Relaxed structures: Mn2AlAs

The amount of Si in Mn2AlAs was varied, by putting it in place of one Al atom in cells of 32 and 16 atoms. In each cell the atoms and the lattice relaxed.

Si substituting for Al in Mn2AlAs (P21), 12.5% Si, spin-polarized, relaxed in PBE:
32
Lattice="4.6841 4.7191 4.5787 -4.6562 4.7123 -4.6 -4.9175 -4.741 4.8333" pbc="T T T"
Mn -3.068 4.06 -2.758
Mn -4.166 0.594 -0.485
Al -3.073 3.066 -0.335
Al -1.714 0.724 0.416
Al -1.704 5.413 0.444
Al -6.489 0.679 0.584
Mn -0.608 3.023 0.564
Mn -0.636 7.722 0.554
Mn -5.384 2.976 0.682
As 0.772 1.599 1.791
As 0.799 6.322 1.824
Mn -3.139 -0.668 1.912
Mn -3.176 4.065 1.939
Mn 1.63 4.059 1.892
As -3.997 1.582 1.957
As -0.925 3.958 2.839
As -0.891 -0.743 2.879
Mn -1.731 1.702 2.852
Mn -1.688 6.423 2.884
As -5.701 -0.74 2.952
Mn -6.591 1.772 3.039
Mn 0.512 0.731 4.107
Mn -4.307 0.63 4.231
Mn -4.306 -4.09 4.262
Si 1.614 3.105 4.281
Al -3.193 -1.655 4.393
Al -3.175 3.041 4.379
Al -1.831 0.698 5.151
Mn -0.631 2.976 5.252
As 0.681 1.61 6.618
As -0.972 -0.748 7.527
Mn -1.834 1.732 7.562

Si substituting for Al in Mn2AlAs (P21), 25% Si, spin-polarized, relaxed in PBE:
16
Lattice="4.6637 0.0082 4.5985 -0.0757 4.6844 4.6821 -0.1281 -4.722 4.7187" pbc="T T T"
Mn 0.533 0.718 4.097
Al 1.589 -1.642 4.275
Al 2.963 0.679 5.051
As 0.649 -3.13 6.492
Mn 1.538 4.012 6.474
Mn 1.509 -0.688 6.607
As 0.694 1.569 6.605
As 3.833 -0.729 7.425
Mn 2.848 -2.914 7.532
Mn 2.97 1.702 7.454
Mn 0.416 0.564 8.804
Si 1.497 -1.629 8.994
Al 2.872 0.719 9.746
Mn 4.061 2.968 9.834
Mn 3.879 -1.721 9.867
As 3.623 -0.751 12.139
